Relaxed structures: Nb6Mo5Al

In Nb6Mo5Al, one Nb atom in 12 (next to 2 Al, 6 Mo and 6 Nb) was replaced by Sc, Ti or Zr. All runs used one cell of 24 atoms, in which the atoms and the lattice relaxed.

Nb6Mo5Al (C2/m), relaxed in SOGGA (VASP):
{"group": "C2/m", "cell": {"a": 7.823, "b": 13.525, "c": 4.491, "beta": 124.97}, "sites": [["Al", "2b", 0, 0.5, 0], ["Mo", "2c", 0, 0, 0.5], ["Mo", "4g", 0, 0.1685, 0], ["Mo", "4h", 0, 0.3396, 0.5], ["Nb", "4i", 0.2402, 0, 0.2402], ["Nb", "8j", 0.2464, 0.1688, 0.7466]]}

Nb6Mo5Al (C2/m), relaxed in HSE06 (our DFT code):
{"group": "C2/m", "cell": {"a": 7.863, "b": 13.632, "c": 4.512, "beta": 124.96}, "sites": [["Al", "2b", 0, 0.5, 0], ["Mo", "2c", 0, 0, 0.5], ["Mo", "4g", 0, 0.1687, 0], ["Mo", "4h", 0, 0.3404, 0.5], ["Nb", "4i", 0.2404, 0, 0.2406], ["Nb", "8j", 0.2462, 0.1688, 0.7465]]}

Sc substituting for Nb (next to 2 Al, 6 Mo and 6 Nb) in Nb6Mo5Al (C2/m), 1 in 12, relaxed in r2SCAN (our DFT code):
24
Lattice="-2.2659 3.2372 6.8728 2.2659 -3.2372 6.8728 4.5334 6.4755 0" pbc="T T T"
Mo 0.007 0.008 2.317
Nb 2.27 1.593 2.312
Nb 2.268 4.88 2.318
Nb 0 1.642 4.546
Mo 2.259 3.222 4.524
Nb 4.529 4.825 4.556
Mo 2.272 6.503 4.631
Mo 2.261 -0.001 4.682
Nb 2.269 -1.685 6.873
Al 0.036 0.026 6.873
Al 4.497 0.027 6.873
Nb 2.263 1.695 6.873
Mo -0.025 3.195 6.873
Mo 4.558 3.194 6.873
Sc 2.265 4.813 6.873
Nb 2.272 8.146 6.873
Mo 2.261 -0.001 9.063
Mo 2.272 6.503 9.114
Nb 0 1.642 9.2
Mo 2.259 3.222 9.222
Nb 4.529 4.825 9.19
Mo 0.007 0.008 11.429
Nb 2.27 1.593 11.434
Nb 2.268 4.88 11.428

Sc substituting for Nb (next to 2 Al, 6 Mo and 6 Nb) in Nb6Mo5Al (C2/m), 1 in 12, relaxed in PBEsol (our DFT code):
24
Lattice="-2.2521 3.2142 6.8088 2.2521 -3.2142 6.8088 4.4991 6.4248 0" pbc="T T T"
Mo 0.007 0.006 2.294
Nb 2.254 1.58 2.291
Nb 2.25 4.843 2.298
Nb -0.001 1.631 4.503
Mo 2.243 3.198 4.486
Nb 4.495 4.787 4.513
Mo 2.246 -0.002 4.632
Mo 2.252 6.452 4.584
Nb 2.254 -1.675 6.809
Al 0.035 0.024 6.809
Al 4.468 0.024 6.809
Nb 2.248 1.682 6.809
Mo -0.025 3.173 6.809
Mo 4.524 3.169 6.809
Sc 2.246 4.778 6.809
Nb 2.253 8.082 6.809
Mo 2.246 -0.002 8.986
Mo 2.252 6.452 9.034
Nb -0.001 1.631 9.115
Mo 2.243 3.198 9.131
Nb 4.495 4.787 9.104
Mo 0.007 0.006 11.324
Nb 2.254 1.58 11.327
Nb 2.25 4.843 11.319

Sc substituting for Nb (next to 2 Al, 6 Mo and 6 Nb) in Nb6Mo5Al (C2/m), 1 in 12, relaxed in SOGGA (VASP):
24
Lattice="-2.2474 3.2051 6.7912 2.2474 -3.2051 6.7912 4.4904 6.4072 0" pbc="T T T"
Mo 0.006 0.005 2.287
Nb 2.249 1.576 2.285
Nb 2.245 4.829 2.291
Nb -0.001 1.626 4.492
Mo 2.239 3.189 4.475
Nb 4.487 4.774 4.502
Mo 2.242 -0.002 4.617
Mo 2.248 6.434 4.57
Nb 2.249 -1.669 6.791
Al 0.034 0.024 6.791
Al 4.46 0.023 6.791
Nb 2.243 1.676 6.791
Mo -0.025 3.166 6.791
Mo 4.515 3.162 6.791
Sc 2.242 4.766 6.791
Nb 2.249 8.06 6.791
Mo 2.242 -0.002 8.965
Mo 2.248 6.434 9.012
Nb -0.001 1.626 9.091
Mo 2.239 3.189 9.107
Nb 4.487 4.774 9.081
Mo 0.006 0.005 11.296
Nb 2.249 1.576 11.297
Nb 2.245 4.829 11.291

Sc substituting for Nb (next to 2 Al, 6 Mo and 6 Nb) in Nb6Mo5Al (C2/m), 1 in 12, relaxed in HSE06 (our DFT code):
24
Lattice="-2.2497 3.2227 6.8554 2.2497 -3.2227 6.8554 4.5107 6.4533 0" pbc="T T T"
Mo 0.007 0.01 2.31
Nb 2.258 1.587 2.307
Nb 2.257 4.865 2.311
Nb 0.001 1.637 4.533
Mo 2.247 3.209 4.509
Nb 4.504 4.807 4.542
Mo 2.262 6.482 4.62
Mo 2.247 0.001 4.673
Nb 2.256 -1.68 6.855
Al 0.04 0.026 6.855
Al 4.468 0.031 6.855
Nb 2.249 1.693 6.855
Mo -0.024 3.18 6.855
Mo 4.535 3.182 6.855
Sc 2.257 4.792 6.855
Nb 2.263 8.118 6.855
Mo 2.247 0.001 9.038
Mo 2.262 6.482 9.091
Nb 0.001 1.637 9.178
Mo 2.247 3.209 9.202
Nb 4.504 4.807 9.169
Mo 0.007 0.01 11.401
Nb 2.258 1.587 11.404
Nb 2.257 4.865 11.4

Ti substituting for Nb (next to 2 Al, 6 Mo and 6 Nb) in Nb6Mo5Al (C2/m), 1 in 12, relaxed in r2SCAN (our DFT code):
24
Lattice="-2.2595 3.2315 6.843 2.2595 -3.2315 6.843 4.5146 6.46 0" pbc="T T T"
Mo 0.001 0.005 2.308
Nb 2.267 1.59 2.3
Nb 2.258 4.869 2.306
Nb -0.001 1.64 4.535
Mo 2.256 3.233 4.535
Nb 4.504 4.817 4.542
Mo 2.257 0.001 4.658
Mo 2.257 6.463 4.658
Nb 2.259 -1.671 6.843
Nb 2.259 1.686 6.843
Mo 0.001 3.231 6.843
Mo 4.514 3.228 6.843
Ti 2.254 4.774 6.843
Al 0.014 6.453 6.843
Al 4.499 6.451 6.843
Nb 2.258 8.136 6.843
Mo 2.257 0.001 9.028
Mo 2.257 6.463 9.028
Nb 4.504 4.817 9.144
Nb -0.001 1.64 9.151
Mo 2.256 3.233 9.151
Mo 0.001 0.005 11.378
Nb 2.267 1.59 11.386
Nb 2.258 4.869 11.38

Ti substituting for Nb (next to 2 Al, 6 Mo and 6 Nb) in Nb6Mo5Al (C2/m), 1 in 12, relaxed in PBEsol (our DFT code):
24
Lattice="-2.2448 3.209 6.7825 2.2448 -3.209 6.7825 4.4815 6.4124 0" pbc="T T T"
Mo 0.001 0.004 2.286
Nb 2.251 1.579 2.282
Nb 2.241 4.833 2.287
Nb -0.002 1.629 4.494
Mo 2.239 3.21 4.498
Nb 4.472 4.781 4.499
Mo 2.241 0 4.609
Mo 2.24 6.416 4.611
Nb 2.244 -1.661 6.783
Nb 2.243 1.674 6.783
Mo 0.001 3.209 6.783
Mo 4.481 3.204 6.783
Ti 2.237 4.736 6.783
Al 0.013 6.406 6.783
Al 4.464 6.402 6.783
Nb 2.24 8.079 6.783
Mo 2.241 0 8.956
Mo 2.24 6.416 8.954
Nb -0.002 1.629 9.071
Mo 2.239 3.21 9.067
Nb 4.472 4.781 9.066
Mo 0.001 0.004 11.279
Nb 2.251 1.579 11.283
Nb 2.241 4.833 11.278

Ti substituting for Nb (next to 2 Al, 6 Mo and 6 Nb) in Nb6Mo5Al (C2/m), 1 in 12, relaxed in SOGGA (VASP):
24
Lattice="-2.2398 3.2001 6.7646 2.2398 -3.2001 6.7646 4.4722 6.395 0" pbc="T T T"
Mo 0.001 0.004 2.279
Nb 2.245 1.575 2.276
Nb 2.236 4.82 2.28
Nb -0.001 1.624 4.483
Mo 2.235 3.201 4.487
Nb 4.464 4.768 4.487
Mo 2.236 0 4.595
Mo 2.236 6.398 4.597
Nb 2.239 -1.655 6.765
Nb 2.238 1.667 6.765
Mo 0.001 3.201 6.765
Mo 4.471 3.196 6.765
Ti 2.233 4.724 6.765
Al 0.014 6.388 6.765
Al 4.455 6.385 6.765
Nb 2.235 8.056 6.765
Mo 2.236 0 8.934
Mo 2.236 6.398 8.932
Nb -0.001 1.624 9.046
Mo 2.235 3.201 9.043
Nb 4.464 4.768 9.042
Nb 2.236 4.82 11.249
Mo 0.001 0.004 11.25
Nb 2.245 1.575 11.254

Ti substituting for Nb (next to 2 Al, 6 Mo and 6 Nb) in Nb6Mo5Al (C2/m), 1 in 12, relaxed in HSE06 (our DFT code):
24
Lattice="-2.2458 3.2163 6.8208 2.2458 -3.2163 6.8208 4.4923 6.4332 0" pbc="T T T"
Mo 0.001 0.005 2.301
Nb 2.255 1.583 2.292
Nb 2.248 4.849 2.299
Nb -0.001 1.634 4.52
Mo 2.244 3.219 4.52
Nb 4.481 4.796 4.528
Mo 2.245 0.002 4.646
Mo 2.247 6.436 4.644
Nb 2.246 -1.664 6.821
Nb 2.247 1.68 6.821
Mo 0.001 3.214 6.821
Mo 4.492 3.214 6.821
Ti 2.244 4.752 6.821
Al 0.016 6.425 6.821
Al 4.478 6.426 6.821
Nb 2.249 8.101 6.821
Mo 2.245 0.002 8.995
Mo 2.247 6.436 8.997
Nb -0.001 1.634 9.122
Mo 2.244 3.219 9.122
Nb 4.481 4.796 9.114
Mo 0.001 0.005 11.341
Nb 2.255 1.583 11.35
Nb 2.248 4.849 11.343

Zr substituting for Nb (next to 2 Al, 6 Mo and 6 Nb) in Nb6Mo5Al (C2/m), 1 in 12, relaxed in r2SCAN (our DFT code):
24
Lattice="-2.273 3.2442 6.8671 2.273 -3.2442 6.8671 4.5435 6.4868 0" pbc="T T T"
Mo 0.006 0.003 2.317
Nb 2.267 1.6 2.318
Nb 2.272 4.888 2.319
Nb 0.001 1.645 4.542
Mo 2.265 3.225 4.527
Nb 4.547 4.837 4.546
Mo 2.276 6.513 4.633
Mo 2.269 -0.002 4.677
Nb 2.274 -1.692 6.867
Al 0.044 0.03 6.867
Al 4.5 0.032 6.867
Nb 2.271 1.686 6.867
Mo -0.027 3.203 6.867
Mo 4.57 3.2 6.867
Zr 2.268 4.823 6.867
Nb 2.274 8.167 6.867
Mo 2.269 -0.002 9.058
Mo 2.276 6.513 9.102
Nb 0.001 1.645 9.193
Mo 2.265 3.225 9.208
Nb 4.547 4.837 9.188
Mo 0.006 0.003 11.417
Nb 2.267 1.6 11.416
Nb 2.272 4.888 11.415

Zr substituting for Nb (next to 2 Al, 6 Mo and 6 Nb) in Nb6Mo5Al (C2/m), 1 in 12, relaxed in PBEsol (our DFT code):
24
Lattice="-2.2578 3.2214 6.8042 2.2578 -3.2214 6.8042 4.5098 6.4386 0" pbc="T T T"
Mo 0.006 0.002 2.294
Nb 2.251 1.587 2.298
Nb 2.254 4.852 2.3
Nb 0 1.634 4.498
Mo 2.249 3.203 4.489
Nb 4.514 4.801 4.504
Mo 2.253 -0.003 4.627
Mo 2.257 6.463 4.585
Nb 2.259 -1.683 6.804
Al 0.044 0.03 6.804
Al 4.469 0.029 6.804
Nb 2.254 1.676 6.804
Mo -0.026 3.181 6.804
Mo 4.536 3.178 6.804
Zr 2.251 4.787 6.804
Nb 2.256 8.108 6.804
Mo 2.253 -0.003 8.982
Mo 2.257 6.463 9.024
Nb 0 1.634 9.11
Mo 2.249 3.203 9.12
Nb 4.514 4.801 9.105
Mo 0.006 0.002 11.314
Nb 2.251 1.587 11.311
Nb 2.254 4.852 11.308

Zr substituting for Nb (next to 2 Al, 6 Mo and 6 Nb) in Nb6Mo5Al (C2/m), 1 in 12, relaxed in SOGGA (VASP):
24
Lattice="-2.2525 3.2125 6.7871 2.2525 -3.2125 6.7871 4.4998 6.4213 0" pbc="T T T"
Mo 0.005 0.002 2.288
Nb 2.246 1.582 2.291
Nb 2.249 4.839 2.293
Nb 0 1.629 4.488
Mo 2.244 3.195 4.479
Nb 4.504 4.788 4.493
Mo 2.248 -0.002 4.613
Mo 2.253 6.445 4.572
Nb 2.253 -1.677 6.787
Al 0.043 0.029 6.787
Al 4.459 0.029 6.787
Nb 2.249 1.67 6.787
Mo -0.026 3.174 6.787
Mo 4.525 3.171 6.787
Zr 2.247 4.775 6.787
Nb 2.251 8.085 6.787
Mo 2.248 -0.002 8.961
Mo 2.253 6.445 9.002
Nb 0 1.629 9.086
Mo 2.244 3.195 9.096
Nb 4.504 4.788 9.081
Mo 0.005 0.002 11.287
Nb 2.246 1.582 11.283
Nb 2.249 4.839 11.281

Zr substituting for Nb (next to 2 Al, 6 Mo and 6 Nb) in Nb6Mo5Al (C2/m), 1 in 12, relaxed in HSE06 (our DFT code):
24
Lattice="-2.2585 3.2285 6.8463 2.2585 -3.2285 6.8463 4.5215 6.4602 0" pbc="T T T"
Mo 0.007 0.005 2.311
Nb 2.255 1.594 2.313
Nb 2.261 4.869 2.311
Nb 0.002 1.638 4.528
Mo 2.253 3.21 4.51
Nb 4.525 4.815 4.53
Mo 2.267 6.486 4.622
Mo 2.256 -0.001 4.665
Nb 2.262 -1.684 6.846
Al 0.043 0.029 6.846
Al 4.476 0.034 6.846
Nb 2.258 1.679 6.846
Mo -0.025 3.188 6.846
Mo 4.547 3.188 6.846
Zr 2.258 4.8 6.846
Nb 2.266 8.135 6.846
Mo 2.256 -0.001 9.027
Mo 2.267 6.486 9.071
Nb 0.002 1.638 9.165
Mo 2.253 3.21 9.182
Nb 4.525 4.815 9.163
Mo 0.007 0.005 11.382
Nb 2.255 1.594 11.38
Nb 2.261 4.869 11.382
